Crystal record: CuPdSn6 (R-3)

CuPdSn6 was built from NiAuSn6 (R-3) by replacing Ni by Cu, then replacing Au by Pd.

PBEsol: plane-wave DFT, gave the structure
HSE06: hybrid DFT, relaxed for itself
SevenNet-l3i5: machine-learned potential, relaxed for itself
r2SCAN: meta-GGA DFT, relaxed for itself

Computing times, on virtual CPUs of a shared AMD EPYC server
Method | k-points | One run
PBEsol | 7×7×7 | 55 s on 1 CPU
r2SCAN | 7×7×7 | 67 s on 1 CPU
HSE06 | 6×6×6 | 1.7 min on 8 CPUs
SevenNet-l3i5 | n/a | under 1 s on 1 CPU
One run is the wall time to compute the 8-atom cell from scratch, at fixed geometry with those k-points, plus any analysis of its bands, orbitals and charges, which differs between methods.

PBEsol: This metal's shear constants change too much with the k-mesh or smearing to give. HSE06 tends to make a metal's bands too wide and its moments too large, so a GGA is often nearer to measurement. The density of states is a broadened average over interpolated bands, and can be 20% or more from the value at the Fermi level itself.

The crystal is trigonal (R-3). Its primitive cell in extended XYZ format, in Å:
8
Lattice="3.1754 1.8333 5.3449 -3.1754 1.8333 5.3449 0 -3.6667 5.3449" pbc="T T T"
Cu 0 0 0
Sn 2.281 0.243 9.367
Sn -2.281 -0.243 6.668
Sn -0.93 -2.097 9.367
Sn 0.93 2.097 6.668
Sn -1.351 1.854 9.367
Sn 1.351 -1.854 6.668
Pd 0 0 8.017

At 0 K, PBEsol finds no imaginary vibration at the zone centre, though SevenNet-l3i5 finds a vibration that is very soft or unstable.

Property | PBEsol | HSE06 | SevenNet-l3i5 | r2SCAN
Formation energy (eV/atom) | −0.104 | −0.036 | −0.076 | 0.024
Volume per atom (Å³) | 23.34 | 23.82 | 24.75 | 23.87
Bulk modulus (GPa) | 69 | n/a | 52 | 66
Density of states at E_F (states/eV per atom) | 0.41 | 0.28 | n/a | 0.39
Highest phonon at Γ (cm⁻¹) | 203 | n/a | 171 | 194

It has no band gap in PBEsol, and the states at the Fermi level are mainly Sn p. It has none in HSE06 either.